Crystal record: Cu4AlInS6 (Cm)

This crystal was built from Cu2AlS3 (Imm2) by replacing 50% of the Al by In in an ordered pattern.

Method
The geometry is from r2SCAN (our DFT code, 500 eV cutoff) under symmetry constraints. Values from the hybrid HSE06 (our DFT code) and PBEsol (our DFT code) follow a separate relaxation.

Computing times, on virtual CPUs of a shared AMD EPYC server
Method | k-points | One run
r2SCAN (our DFT code) | 6×6×6 | 2.7 min on 1 CPU
r2SCAN (VASP) | 6×6×6 | not given
PBEsol (our DFT code) | 6×6×6 | 2.2 min on 1 CPU
r2SCAN+SOC (our DFT code) | 6×6×6 | 2.3 min on 4 CPUs
HSE06 (our DFT code) | 6×6×6 | 94 s on 8 CPUs
One run is the wall time to compute the 12-atom cell from scratch, at fixed geometry with those k-points, plus any analysis of its bands, orbitals and charges, which differs between methods.

The formation energy's elemental references include the S8 molecule. HSE06 tends to make a metal's bands too wide and its moments too large, so a GGA is often nearer to measurement. The density of states is a broadened average over interpolated bands, and can be 20% or more from the value at the Fermi level itself.

Structure
The crystal is monoclinic, Cm (No. 8), with a = 6.521 Å, b = 11.362 Å, c = 6.525 Å, β = 109.8°. Its sites are In 2a (0.987, 0, 0.010); Al 2a (0.496, 0, 0.508); S 2a (0.392, 0, 0.136), 2a (0.867, 0, 0.606), 4b (0.362, 0.3192, 0.135), 4b (0.375, 0.1644, 0.628); Cu 4b (0.003, 0.1732, 0.502), 4b (0.497, 0.1685, 0.997).

Stability
At 0 K, PBEsol finds no imaginary vibration at the zone centre. Its r2SCAN energy of mixing from Cu2AlS3 and Cu2InS3 in the Imm2 structure is +5 meV/atom.

Properties
Property | Method and value
Formation energy (eV/atom) | r2SCAN gives −0.654, HSE06 gives −0.564, PBEsol gives −0.535
Volume per atom (Å³) | r2SCAN gives 18.95, HSE06 gives 19.26, PBEsol gives 18.52
Bulk modulus (GPa) | PBEsol gives 86
Density of states within 0.4 eV of E_F (states/eV per atom) | r2SCAN gives 0.52, HSE06 gives 0.41, PBEsol gives 0.50
Shear modulus (GPa) | PBEsol gives 27
Debye temperature from elasticity (K) | PBEsol gives 312

It has no band gap in r2SCAN, and the states at the Fermi level are mainly S p and Cu d. It has none in HSE06 either.